TaNb2MoCo8 (P3m1)

The starting structure is that of NbCo2 (P6_3/mmc), with 1/4 of the Nb replaced by Ta and 1/4 of the Nb replaced by Mo in one ordered arrangement.

We optimised the atoms and lattice with plane-wave PBE in GPAW, keeping the symmetry. We then ran r2SCAN+rVV10 (VASP) on the result. For comparison we relaxed it with the machine-learned potential SevenNet-0 and PBEsol (VASP).

Computing times, on virtual CPUs of a shared server
Method | k-points | One run
PBE (GPAW) | 8×8×4 | 12 min on 8 CPUs
PBEsol (VASP) | 8×8×4 | not given
r2SCAN+rVV10 (VASP) | 8×8×4 | not given
SevenNet-0 | n/a | under 1 s on 1 CPU
One run is the wall time to compute the 12-atom cell from scratch, at fixed geometry with those k-points, plus any analysis of its bands, orbitals and charges, which differs between methods.

The density of states is a broadened average over interpolated bands, and can be 20% or more from the value at the Fermi level itself. The spins were started parallel, and another order may lie lower.

The crystal is trigonal (P3m1). Its primitive cell in fractional coordinates:
a, b, c = 4.762, 4.762, 7.712 Å; α, β, γ = 90°, 90°, 120°
Co 0 0 0.5001
Co 0 0 0.998
Co 0.8312 0.1688 0.2485
Co 0.8312 0.6624 0.2485
Co 0.3376 0.1688 0.2485
Co 0.1699 0.8301 0.7506
Co 0.1699 0.3397 0.7506
Co 0.6603 0.8301 0.7506
Nb 0.6667 0.3333 0.5536
Nb 0.3333 0.6667 0.0769
Mo 0.3333 0.6667 0.4409
Ta 0.6667 0.3333 0.9334

Formation energy (eV/atom): PBE gives −0.139, SevenNet-0 gives −0.185
Spin moment per atom (μB): PBE gives 0.48, r2SCAN+rVV10 gives 1.18, PBEsol gives 0.23
Volume per atom (Å³): PBE gives 12.62, SevenNet-0 gives 12.60
Bulk modulus (GPa): SevenNet-0 gives 223
Density of states within 0.4 eV of E_F (states/eV per atom): PBE gives 1.49, r2SCAN+rVV10 gives 1.16, PBEsol gives 1.49

It has no band gap in PBE, and the states at the Fermi level are mainly Co d.

At 0 K, SevenNet-0 finds no imaginary vibration in a supercell of 48 atoms.